Relaxed structures: Sc2In2AlN5

In Sc2In2AlN5, a fraction x of the Al atoms was replaced by Ga. Every composition used one cell of 20 atoms with 2 of these sites, and the atoms and the lattice relaxed.

Sc2In2GaN5 (Cm), relaxed in PBEsol:
{"group": "Cm", "cell": {"a": 5.541, "b": 3.2, "c": 12.95, "beta": 98.19}, "sites": [["Ga", "2a", 0.3986, 0, 0.1958], ["In", "2a", 0.101, 0.5, 0.8033], ["In", "2a", 0.2986, 0.5, 0.3955], ["N", "2a", 0.0008, 0.5, 0.5023], ["N", "2a", 0.0956, 0, 0.2863], ["N", "2a", 0.2013, 0.5, 0.1043], ["N", "2a", 0.3034, 0, 0.9102], ["N", "2a", 0.3985, 0.5, 0.6957], ["Sc", "2a", 0.0023, 0, 0.0072], ["Sc", "2a", 0.1998, 0, 0.5994]]}
